Relaxed structures: NbN

A uniaxial stress strained NbN along [1-100]. Positive strain is tensile. The atoms and the rest of the lattice relaxed, so that the only stress is the imposed one.

NbN (P63/mmc), -1.5% uniaxial strain along [1-100], relaxed in r2SCAN (our DFT code):
{"group": "Cmcm", "cell": {"a": 2.984, "b": 5.067, "c": 5.594}, "sites": [["N", "4a", 0, 0, 0], ["Nb", "4c", 0, 0.3344, 0.75]]}

NbN (P63/mmc), -1.5% uniaxial strain along [1-100], relaxed in PBEsol (our DFT code):
{"group": "Cmcm", "cell": {"a": 2.972, "b": 5.046, "c": 5.525}, "sites": [["N", "4a", 0, 0, 0], ["Nb", "4c", 0, 0.3346, 0.75]]}

NbN (P63/mmc), -1.5% uniaxial strain along [1-100], relaxed in LDA (VASP):
{"group": "Cmcm", "cell": {"a": 2.977, "b": 5.054, "c": 5.542}, "sites": [["N", "4a", 0, 0, 0], ["Nb", "4c", 0, 0.3348, 0.75]]}

NbN (P63/mmc), -1.5% uniaxial strain along [1-100], relaxed in HSE06 (our DFT code):
{"group": "Cmcm", "cell": {"a": 2.965, "b": 5.034, "c": 5.557}, "sites": [["N", "4a", 0, 0, 0], ["Nb", "4c", 0, 0.3346, 0.75]]}

NbN (P63/mmc), -1.5% uniaxial strain along [1-100], relaxed in HISS (our DFT code):
{"group": "Cmcm", "cell": {"a": 2.953, "b": 5.016, "c": 5.554}, "sites": [["N", "4a", 0, 0, 0], ["Nb", "4c", 0, 0.3342, 0.75]]}

NbN (P63/mmc), -0.75% uniaxial strain along [1-100], relaxed in r2SCAN (our DFT code):
{"group": "Cmcm", "cell": {"a": 2.977, "b": 5.105, "c": 5.587}, "sites": [["N", "4a", 0, 0, 0], ["Nb", "4c", 0, 0.3339, 0.75]]}

NbN (P63/mmc), -0.75% uniaxial strain along [1-100], relaxed in PBEsol (our DFT code):
{"group": "Cmcm", "cell": {"a": 2.965, "b": 5.085, "c": 5.517}, "sites": [["N", "4a", 0, 0, 0], ["Nb", "4c", 0, 0.3339, 0.75]]}

NbN (P63/mmc), -0.75% uniaxial strain along [1-100], relaxed in LDA (VASP):
{"group": "Cmcm", "cell": {"a": 2.97, "b": 5.093, "c": 5.534}, "sites": [["N", "4a", 0, 0, 0], ["Nb", "4c", 0, 0.3341, 0.75]]}

NbN (P63/mmc), -0.75% uniaxial strain along [1-100], relaxed in HSE06 (our DFT code):
{"group": "Cmcm", "cell": {"a": 2.957, "b": 5.073, "c": 5.551}, "sites": [["N", "4a", 0, 0, 0], ["Nb", "4c", 0, 0.334, 0.75]]}

NbN (P63/mmc), -0.75% uniaxial strain along [1-100], relaxed in HISS (our DFT code):
{"group": "Cmcm", "cell": {"a": 2.947, "b": 5.055, "c": 5.547}, "sites": [["N", "4a", 0, 0, 0], ["Nb", "4c", 0, 0.3338, 0.75]]}

NbN (P63/mmc), +0.75% uniaxial strain along [1-100], relaxed in r2SCAN (our DFT code):
{"group": "Cmcm", "cell": {"a": 2.963, "b": 5.183, "c": 5.573}, "sites": [["N", "4a", 0, 0, 0], ["Nb", "4c", 0, 0.3328, 0.25]]}

NbN (P63/mmc), +0.75% uniaxial strain along [1-100], relaxed in PBEsol (our DFT code):
{"group": "Cmcm", "cell": {"a": 2.951, "b": 5.162, "c": 5.502}, "sites": [["N", "4a", 0, 0, 0], ["Nb", "4c", 0, 0.3328, 0.25]]}

NbN (P63/mmc), +0.75% uniaxial strain along [1-100], relaxed in LDA (VASP):
{"group": "Cmcm", "cell": {"a": 2.955, "b": 5.169, "c": 5.518}, "sites": [["N", "4a", 0, 0, 0], ["Nb", "4c", 0, 0.3327, 0.25]]}

NbN (P63/mmc), +0.75% uniaxial strain along [1-100], relaxed in HSE06 (our DFT code):
{"group": "Cmcm", "cell": {"a": 2.944, "b": 5.149, "c": 5.538}, "sites": [["N", "4a", 0, 0, 0], ["Nb", "4c", 0, 0.3329, 0.25]]}

NbN (P63/mmc), +0.75% uniaxial strain along [1-100], relaxed in HISS (our DFT code):
{"group": "Cmcm", "cell": {"a": 2.934, "b": 5.131, "c": 5.534}, "sites": [["N", "4a", 0, 0, 0], ["Nb", "4c", 0, 0.333, 0.25]]}

NbN (P63/mmc), +1.5% uniaxial strain along [1-100], relaxed in r2SCAN (our DFT code):
{"group": "Cmcm", "cell": {"a": 2.956, "b": 5.221, "c": 5.567}, "sites": [["N", "4a", 0, 0, 0], ["Nb", "4c", 0, 0.3324, 0.25]]}

NbN (P63/mmc), +1.5% uniaxial strain along [1-100], relaxed in PBEsol (our DFT code):
{"group": "Cmcm", "cell": {"a": 2.945, "b": 5.2, "c": 5.495}, "sites": [["N", "4a", 0, 0, 0], ["Nb", "4c", 0, 0.3323, 0.25]]}

NbN (P63/mmc), +1.5% uniaxial strain along [1-100], relaxed in LDA (VASP):
{"group": "Cmcm", "cell": {"a": 2.948, "b": 5.208, "c": 5.51}, "sites": [["N", "4a", 0, 0, 0], ["Nb", "4c", 0, 0.332, 0.25]]}

NbN (P63/mmc), +1.5% uniaxial strain along [1-100], relaxed in HSE06 (our DFT code):
{"group": "Cmcm", "cell": {"a": 2.938, "b": 5.188, "c": 5.53}, "sites": [["N", "4a", 0, 0, 0], ["Nb", "4c", 0, 0.3326, 0.25]]}

NbN (P63/mmc), +1.5% uniaxial strain along [1-100], relaxed in HISS (our DFT code):
{"group": "Cmcm", "cell": {"a": 2.928, "b": 5.169, "c": 5.528}, "sites": [["N", "4a", 0, 0, 0], ["Nb", "4c", 0, 0.3329, 0.25]]}

NbN (P63/mmc), +1.5% uniaxial strain along [1-100], other dimensions held, relaxed in r2SCAN (our DFT code):
{"group": "Cmcm", "cell": {"a": 2.97, "b": 5.221, "c": 5.58}, "sites": [["N", "4a", 0, 0, 0], ["Nb", "4c", 0, 0.3327, 0.25]]}

NbN (P63/mmc), +1.5% uniaxial strain along [1-100], other dimensions held, relaxed in PBEsol (our DFT code):
{"group": "Cmcm", "cell": {"a": 2.958, "b": 5.2, "c": 5.51}, "sites": [["N", "4a", 0, 0, 0], ["Nb", "4c", 0, 0.3326, 0.25]]}

NbN (P63/mmc), +1.5% uniaxial strain along [1-100], other dimensions held, relaxed in LDA (VASP):
{"group": "Cmcm", "cell": {"a": 2.962, "b": 5.208, "c": 5.526}, "sites": [["N", "4a", 0, 0, 0], ["Nb", "4c", 0, 0.3324, 0.25]]}

NbN (P63/mmc), +1.5% uniaxial strain along [1-100], other dimensions held, relaxed in HSE06 (our DFT code):
{"group": "Cmcm", "cell": {"a": 2.951, "b": 5.188, "c": 5.543}, "sites": [["N", "4a", 0, 0, 0], ["Nb", "4c", 0, 0.3328, 0.25]]}

NbN (P63/mmc), +1.5% uniaxial strain along [1-100], other dimensions held, relaxed in HISS (our DFT code):
{"group": "Cmcm", "cell": {"a": 2.94, "b": 5.169, "c": 5.541}, "sites": [["N", "4a", 0, 0, 0], ["Nb", "4c", 0, 0.3331, 0.25]]}
